Relaxed structures: Mg2Cd3AgCu2

In Mg2Cd3AgCu2, every Ag atom was replaced by Li, In or Au. Each began in the structure of Mg2Cd3AgCu2, and the atoms and the lattice relaxed within its symmetry.

Mg2Cd3AgCu2 (C222), relaxed in r2SCAN (our DFT code):
{"group": "C222", "cell": {"a": 5.833, "b": 8.182, "c": 5.813}, "sites": [["Ag", "2d", 0, 0, 0.5], ["Cd", "2a", 0, 0, 0], ["Cd", "2b", 0, 0.5, 0], ["Cd", "2c", 0, 0.5, 0.5], ["Cu", "4k", 0.25, 0.25, 0.2455], ["Mg", "4k", 0.25, 0.25, 0.7357]]}

Mg2Cd3AgCu2 (C222), relaxed in vdW-DF-C09 (SIESTA):
{"group": "C222", "cell": {"a": 5.835, "b": 8.018, "c": 5.817}, "sites": [["Ag", "2d", 0, 0, 0.5], ["Cd", "2a", 0, 0, 0], ["Cd", "2b", 0, 0.5, 0], ["Cd", "2c", 0, 0.5, 0.5], ["Cu", "4k", 0.25, 0.25, 0.2469], ["Mg", "4k", 0.25, 0.25, 0.7375]]}

Mg2LiCd3Cu2 (C222), relaxed in PBEsol (our DFT code):
{"group": "C222", "cell": {"a": 5.732, "b": 8.188, "c": 5.754}, "sites": [["Cd", "2a", 0, 0, 0], ["Cd", "2b", 0, 0.5, 0], ["Cd", "2c", 0, 0.5, 0.5], ["Cu", "4k", 0.25, 0.25, 0.2469], ["Li", "2d", 0, 0, 0.5], ["Mg", "4k", 0.25, 0.25, 0.7394]]}

Mg2LiCd3Cu2 (C222), relaxed in vdW-DF-C09 (SIESTA):
{"group": "C222", "cell": {"a": 5.725, "b": 8.222, "c": 5.745}, "sites": [["Cd", "2a", 0, 0, 0], ["Cd", "2b", 0, 0.5, 0], ["Cd", "2c", 0, 0.5, 0.5], ["Cu", "4k", 0.25, 0.25, 0.2478], ["Li", "2d", 0, 0, 0.5], ["Mg", "4k", 0.25, 0.25, 0.7399]]}

Mg2Cd3InCu2 (C222), relaxed in PBEsol (our DFT code):
{"group": "C222", "cell": {"a": 5.98, "b": 7.806, "c": 6.154}, "sites": [["Cd", "2a", 0, 0, 0], ["Cd", "2b", 0, 0.5, 0], ["Cd", "2c", 0, 0.5, 0.5], ["Cu", "4k", 0.25, 0.25, 0.2478], ["In", "2d", 0, 0, 0.5], ["Mg", "4k", 0.25, 0.25, 0.7591]]}

Mg2Cd3InCu2 (C222), relaxed in vdW-DF-C09 (SIESTA):
{"group": "C222", "cell": {"a": 6.053, "b": 7.684, "c": 6.191}, "sites": [["Cd", "2a", 0, 0, 0], ["Cd", "2b", 0, 0.5, 0], ["Cd", "2c", 0, 0.5, 0.5], ["Cu", "4k", 0.25, 0.25, 0.2459], ["In", "2d", 0, 0, 0.5], ["Mg", "4k", 0.25, 0.25, 0.7592]]}

Mg2Cd3AuCu2 (C222), relaxed in PBEsol (our DFT code):
{"group": "C222", "cell": {"a": 5.825, "b": 8.005, "c": 5.796}, "sites": [["Au", "2d", 0, 0, 0.5], ["Cd", "2a", 0, 0, 0], ["Cd", "2b", 0, 0.5, 0], ["Cd", "2c", 0, 0.5, 0.5], ["Cu", "4k", 0.25, 0.25, 0.2445], ["Mg", "4k", 0.25, 0.25, 0.7322]]}

Mg2Cd3AuCu2 (C222), relaxed in vdW-DF-C09 (SIESTA):
{"group": "C222", "cell": {"a": 5.861, "b": 7.937, "c": 5.83}, "sites": [["Au", "2d", 0, 0, 0.5], ["Cd", "2a", 0, 0, 0], ["Cd", "2b", 0, 0.5, 0], ["Cd", "2c", 0, 0.5, 0.5], ["Cu", "4k", 0.25, 0.25, 0.2446], ["Mg", "4k", 0.25, 0.25, 0.7328]]}

Mg2Cd3InCu2 (C222), held on the lattice of Mg2Cd3AgCu2, relaxed in r2SCAN (our DFT code):
{"group": "C222", "cell": {"a": 5.834, "b": 8.177, "c": 5.814}, "sites": [["Cd", "2a", 0, 0, 0], ["Cd", "2b", 0, 0.5, 0], ["Cd", "2c", 0, 0.5, 0.5], ["Cu", "4k", 0.25, 0.25, 0.2513], ["In", "2d", 0, 0, 0.5], ["Mg", "4k", 0.25, 0.25, 0.7574]]}

Mg2Cd3InCu2 (C222), held on the lattice of Mg2Cd3AgCu2, relaxed in PBEsol (our DFT code):
{"group": "C222", "cell": {"a": 5.801, "b": 8.089, "c": 5.78}, "sites": [["Cd", "2a", 0, 0, 0], ["Cd", "2b", 0, 0.5, 0], ["Cd", "2c", 0, 0.5, 0.5], ["Cu", "4k", 0.25, 0.25, 0.2514], ["In", "2d", 0, 0, 0.5], ["Mg", "4k", 0.25, 0.25, 0.7579]]}

Mg2Cd3InCu2 (C222), held on the lattice of Mg2Cd3AgCu2, relaxed in vdW-DF-C09 (SIESTA):
{"group": "C222", "cell": {"a": 5.836, "b": 8.015, "c": 5.817}, "sites": [["Cd", "2a", 0, 0, 0], ["Cd", "2b", 0, 0.5, 0], ["Cd", "2c", 0, 0.5, 0.5], ["Cu", "4k", 0.25, 0.25, 0.2489], ["In", "2d", 0, 0, 0.5], ["Mg", "4k", 0.25, 0.25, 0.759]]}
